Relaxed structures: WMoRu6

Biaxial strain was applied to WMoRu6 in the (0001) plane. Positive strain is tensile. The atoms and the rest of the lattice relaxed, so that the only stress is the imposed one.

WMoRu6 (P-6m2), +3% biaxial strain in the (0001) plane, relaxed in PBEsol:
{"group": "P-6m2", "cell": {"a": 5.602, "c": 4.232}, "sites": [["Mo", "1e", "2/3", "1/3", 0], ["Ru", "3j", 0.167, 0.334, 0], ["Ru", "3k", 0.3356, 0.1678, 0.5], ["W", "1d", "1/3", "2/3", 0.5]]}

WMoRu6 (P-6m2), +3% biaxial strain in the (0001) plane, other dimensions held, relaxed in PBEsol:
{"group": "P-6m2", "cell": {"a": 5.602, "c": 4.318}, "sites": [["Mo", "1e", "2/3", "1/3", 0], ["Ru", "3j", 0.1667, 0.3335, 0], ["Ru", "3k", 0.3348, 0.1674, 0.5], ["W", "1d", "1/3", "2/3", 0.5]]}
